Cr3Ni20B6 (Fm-3m)

The starting structure is that of V3Ni20B6 (Fm-3m), with V replaced by Cr.

Method
VASP relaxed the atoms and the lattice in PBE, with PBE PAW potentials (B, Cr_pv, Ni_pv), a 520 eV cutoff, Gaussian smearing of 0.1 eV and 5×5×5 k-points along the computed cell's own vectors. The spins are collinear and spin–orbit coupling is left out, so no moment has an orbital part. An atom's moment is the part within a sphere round it, so the atoms' moments needn't add up to the cell's. In a test, such moments on V to Ni lay typically 0.2 to 0.4 μB from measured ordered moments. In a test, a search of spin orders like the one below ended with antiparallel spins for three in four known antiferromagnets, and with parallel ones for seven in eight ferromagnets.

Computing times, on virtual CPUs of a shared server
Method | k-points | Work | Runs | Total CPU time
PBE (VASP) | 5×5×5 | 1 cell of 29 atoms, relaxed | 6 | 5.9 h
A total includes any relaxation, mostly from another method's geometry, and further runs for band edges, spin states, other properties or references, whose cells and meshes can differ.

The PBE formation energy is against the pure elements, each relaxed by the same method, and has no fitted corrections. In a test on known compounds, such values lay typically 0.05 eV per atom from measured enthalpies, and over 0.18 in one case of ten. It doesn't show whether the crystal is stable against other compounds.

Structure
The crystal is cubic (Fm-3m). Its 29-atom cell in JSON:
{"lattice_angstrom": [[0.0, 5.2307, 5.2307], [5.2307, 0.0, 5.2307], [5.2307, 5.2307, 0.0]], "species": ["B", "B", "B", "B", "B", "B", "Cr", "Cr", "Cr", "Ni", "Ni", "Ni", "Ni", "Ni", "Ni", "Ni", "Ni", "Ni", "Ni", "Ni", "Ni", "Ni", "Ni", "Ni", "Ni", "Ni", "Ni", "Ni", "Ni"], "fractional": [[0.7296, 0.7296, 0.2704], [0.2704, 0.7296, 0.2704], [0.7296, 0.2704, 0.2704], [0.2704, 0.2704, 0.7296], [0.7296, 0.2704, 0.7296], [0.2704, 0.7296, 0.7296], [0.0, 0.0, 0.0], [0.75, 0.75, 0.75], [0.25, 0.25, 0.25], [0.6172, 0.6172, 0.1483], [0.6172, 0.1483, 0.6172], [0.1483, 0.6172, 0.6172], [0.6172, 0.6172, 0.6172], [0.3828, 0.3828, 0.8517], [0.3828, 0.8517, 0.3828], [0.8517, 0.3828, 0.3828], [0.3828, 0.3828, 0.3828], [0.0, 0.0, 0.3396], [0.6604, 0.0, 0.3396], [0.0, 0.6604, 0.3396], [0.6604, 0.3396, 0.0], [0.0, 0.3396, 0.0], [0.0, 0.3396, 0.6604], [0.3396, 0.6604, 0.0], [0.3396, 0.0, 0.6604], [0.3396, 0.0, 0.0], [0.0, 0.0, 0.6604], [0.0, 0.6604, 0.0], [0.6604, 0.0, 0.0]]}

Spin moments in μB, in the same order of atoms:
PBE: 0.00 0.00 0.00 0.00 0.00 0.00 −2.26 2.66 2.66 0.01 0.01 0.01 0.01 0.01 0.01 0.01 0.01 0.03 0.03 0.03 0.03 0.03 0.03 0.03 0.03 0.03 0.03 0.03 0.03

Results
Property | Method and value
Net spin moment of the 29-atom cell | PBE gives 3.60 μB
Formation energy | PBE gives −0.218 eV/atom
Volume | PBE gives 9.87 Å³ per atom

In PBE the state given has antiparallel spins that don't cancel, and no gap or one of under 0.1 eV. Its spins started with sizes of 3 μB on Cr. The crystal was first relaxed from a start with parallel spins, and two other patterns of signs were then tried at that geometry. The lower lay 37 meV per atom of Cr below the first state, so it was relaxed in its turn and is the one given. The first had parallel spins, with a net moment of 8.98 μB for this cell. An order that wasn't tried may lie lower. The relaxation kept the symmetry of the atoms and their starting spins. Any distortions of under 0.02 Å were then averaged out.